Relaxed structures: WS2

In WS2, one S atom in 32 (site 1 of 2) was replaced by Cl or Bi. All runs used one cell of 48 atoms, in which the atoms and the lattice relaxed.

Cl substituting for S (site 1 of 2) in WS2 (R3m), 1 in 32, relaxed in PBE+D3(BJ):
{"group": "R3m", "cell": {"a": 12.617, "c": 18.176}, "sites": [["Cl", "3a", 0, 0, 0.3238], ["S", "3a", 0, 0, 0.5009], ["S", "9b", 0.0838, 0.1675, 0.1691], ["S", "9b", 0.0839, 0.1678, 0.9963], ["S", "9b", 0.1664, 0.0832, 0.6626], ["S", "9b", 0.1667, 0.3334, 0.8362], ["S", "9b", 0.1667, 0.0834, 0.8362], ["S", "9b", 0.1667, 0.3335, 0.6627], ["S", "18c", 0.0005, 0.251, 0.3291], ["S", "18c", 0.001, 0.2507, 0.5033], ["W", "3a", 0, 0, 0.7495], ["W", "9b", 0.0849, 0.1697, 0.4165], ["W", "9b", 0.1667, 0.0834, 0.0827], ["W", "9b", 0.1677, 0.3355, 0.083], ["W", "18c", 0.0002, 0.25, 0.7494]]}
